Relaxed structures: VSi2

The outermost plane of V on both faces of a (0001) film of VSi2 was replaced by Nb, Ta or W. The film has 12 atoms in its cell. They relaxed, at the in-plane lattice that an earlier step gave it.

A (0001) film of VSi2, about 8 Å thick, with W for the outermost V, relaxed in PBEsol (VASP):
12
Lattice="4.5213 0 0 -2.2607 3.9156 0 0 0 19.426" pbc="T T F"
Si 0.034 1.337 6.409
Si 2.226 2.579 6.409
W 2.261 0 6.645
Si 3.445 0.648 8.669
V 1.13 1.958 8.659
Si -1.184 3.267 8.669
Si 1.076 0.648 10.757
V -1.13 1.958 10.767
Si 1.184 3.267 10.757
W 2.261 0 12.781
Si -0.034 1.337 13.017
Si 2.295 2.579 13.017
